Relaxed structures: ScHf4Rh5

Films of ScHf4Rh5 with (110) faces were cut to different thicknesses. Each has the bulk's composition, and bare surfaces. The in-plane lattice was held at the bulk's, and all atoms relaxed.

The (110) surface of ScHf4Rh5 (P4/mmm), 4.6 Å film, relaxed in r2SCAN:
20
Lattice="16.0985 0 0 0 4.6154 0 0 0 15.2901" pbc="T T F"
Sc 0 2.308 6.481
Hf 3.211 2.308 6.497
Hf 6.434 2.308 6.486
Hf 9.664 2.308 6.486
Hf 12.887 2.308 6.497
Rh 1.688 0 6.708
Rh 4.856 0 6.712
Rh 8.049 0 6.713
Rh 11.242 0 6.712
Rh 14.41 0 6.708
Rh 1.688 2.308 8.582
Rh 4.856 2.308 8.578
Rh 8.049 2.308 8.578
Rh 11.242 2.308 8.578
Rh 14.41 2.308 8.582
Sc 0 0 8.809
Hf 3.211 0 8.793
Hf 6.434 0 8.804
Hf 9.664 0 8.804
Hf 12.887 0 8.793

The (110) surface of ScHf4Rh5 (P4/mmm), 4.6 Å film, relaxed in PBEsol:
20
Lattice="16.0189 0 0 0 4.58 0 0 0 15.2901" pbc="T T F"
Sc 0 2.29 6.483
Hf 3.191 2.29 6.498
Hf 6.401 2.29 6.488
Hf 9.618 2.29 6.488
Hf 12.828 2.29 6.498
Rh 1.669 0 6.719
Rh 4.828 0 6.72
Rh 8.009 0 6.72
Rh 11.191 0 6.72
Rh 14.349 0 6.719
Rh 1.669 2.29 8.571
Rh 4.828 2.29 8.57
Rh 8.009 2.29 8.57
Rh 11.191 2.29 8.57
Rh 14.349 2.29 8.571
Sc 0 0 8.807
Hf 3.191 0 8.793
Hf 6.401 0 8.802
Hf 9.618 0 8.802
Hf 12.828 0 8.793

The (110) surface of ScHf4Rh5 (P4/mmm), 6.9 Å film, relaxed in r2SCAN:
30
Lattice="16.0985 0 0 0 4.6154 0 0 0 17.5803" pbc="T T F"
Sc 0 2.308 6.428
Hf 6.441 2.308 6.431
Hf 9.658 2.308 6.431
Hf 3.217 2.308 6.477
Hf 12.881 2.308 6.477
Rh 1.676 0 6.677
Rh 4.852 0 6.685
Rh 8.049 0 6.678
Rh 11.246 0 6.685
Rh 14.422 0 6.677
Sc 0 0 8.79
Hf 3.199 0 8.79
Hf 6.441 0 8.79
Hf 9.657 0 8.79
Hf 12.9 0 8.79
Rh 1.691 2.308 8.79
Rh 4.871 2.308 8.79
Rh 8.049 2.308 8.79
Rh 11.228 2.308 8.79
Rh 14.407 2.308 8.79
Rh 1.676 0 10.903
Rh 4.852 0 10.895
Rh 8.049 0 10.902
Rh 11.246 0 10.895
Rh 14.422 0 10.903
Hf 3.217 2.308 11.103
Hf 6.441 2.308 11.149
Hf 9.658 2.308 11.149
Hf 12.881 2.308 11.103
Sc 0 2.308 11.152

The (110) surface of ScHf4Rh5 (P4/mmm), 6.9 Å film, relaxed in PBEsol:
30
Lattice="16.0189 0 0 0 4.58 0 0 0 17.5803" pbc="T T F"
Sc 0 2.29 6.44
Hf 3.194 2.29 6.491
Hf 6.407 2.29 6.45
Hf 9.612 2.29 6.45
Hf 12.825 2.29 6.491
Rh 1.656 0 6.689
Rh 4.822 0 6.695
Rh 8.009 0 6.689
Rh 11.197 0 6.695
Rh 14.362 0 6.689
Sc 0 0 8.79
Hf 3.178 0 8.79
Hf 6.407 0 8.79
Hf 9.612 0 8.79
Hf 12.841 0 8.79
Rh 1.668 2.29 8.79
Rh 4.84 2.29 8.79
Rh 8.009 2.29 8.79
Rh 11.179 2.29 8.79
Rh 14.351 2.29 8.79
Rh 1.656 0 10.892
Rh 4.822 0 10.885
Rh 8.009 0 10.892
Rh 11.197 0 10.885
Rh 14.362 0 10.892
Sc 0 2.29 11.14
Hf 3.194 2.29 11.089
Hf 6.407 2.29 11.13
Hf 9.612 2.29 11.13
Hf 12.825 2.29 11.089

The (110) surface of ScHf4Rh5 (P4/mmm), 9.2 Å film, relaxed in r2SCAN:
40
Lattice="16.0985 0 0 0 4.6154 0 0 0 19.8704" pbc="T T F"
Sc 0 2.308 6.37
Hf 6.435 2.308 6.432
Hf 9.663 2.308 6.432
Hf 3.195 2.308 6.469
Hf 12.904 2.308 6.469
Rh 1.681 0 6.687
Rh 4.851 0 6.708
Rh 8.049 0 6.703
Rh 11.247 0 6.708
Rh 14.417 0 6.687
Sc 0 0 8.756
Hf 3.174 0 8.782
Hf 6.431 0 8.773
Hf 9.667 0 8.773
Hf 12.924 0 8.782
Rh 1.657 2.308 8.756
Rh 4.845 2.308 8.763
Rh 8.049 2.308 8.768
Rh 11.254 2.308 8.763
Rh 14.442 2.308 8.756
Rh 1.657 0 11.115
Rh 4.845 0 11.107
Rh 8.049 0 11.103
Rh 11.254 0 11.107
Rh 14.442 0 11.115
Sc 0 2.308 11.114
Hf 3.174 2.308 11.088
Hf 6.431 2.308 11.098
Hf 9.667 2.308 11.098
Hf 12.924 2.308 11.088
Rh 1.681 2.308 13.183
Rh 4.851 2.308 13.162
Rh 8.049 2.308 13.167
Rh 11.247 2.308 13.162
Rh 14.417 2.308 13.183
Hf 3.195 0 13.402
Hf 6.435 0 13.438
Hf 9.663 0 13.438
Hf 12.904 0 13.402
Sc 0 0 13.5

The (110) surface of ScHf4Rh5 (P4/mmm), 9.2 Å film, relaxed in PBEsol:
40
Lattice="16.0189 0 0 0 4.58 0 0 0 19.8704" pbc="T T F"
Sc 0 2.29 6.402
Hf 3.179 2.29 6.493
Hf 6.404 2.29 6.459
Hf 9.615 2.29 6.459
Hf 12.84 2.29 6.493
Rh 1.66 0 6.708
Rh 4.82 0 6.725
Rh 8.009 0 6.719
Rh 11.199 0 6.725
Rh 14.359 0 6.708
Sc 0 0 8.769
Hf 3.157 0 8.794
Hf 6.399 0 8.786
Hf 9.62 0 8.786
Hf 12.862 0 8.794
Rh 1.635 2.29 8.759
Rh 4.812 2.29 8.767
Rh 8.009 2.29 8.769
Rh 11.206 2.29 8.767
Rh 14.384 2.29 8.759
Rh 1.635 0 11.111
Rh 4.812 0 11.103
Rh 8.009 0 11.102
Rh 11.206 0 11.103
Rh 14.384 0 11.111
Sc 0 2.29 11.101
Hf 3.157 2.29 11.076
Hf 6.399 2.29 11.085
Hf 9.62 2.29 11.085
Hf 12.862 2.29 11.076
Rh 4.82 2.29 13.145
Rh 11.199 2.29 13.145
Rh 1.66 2.29 13.163
Rh 8.009 2.29 13.151
Rh 14.359 2.29 13.163
Hf 3.179 0 13.378
Hf 6.404 0 13.411
Hf 9.615 0 13.411
Hf 12.84 0 13.378
Sc 0 0 13.469
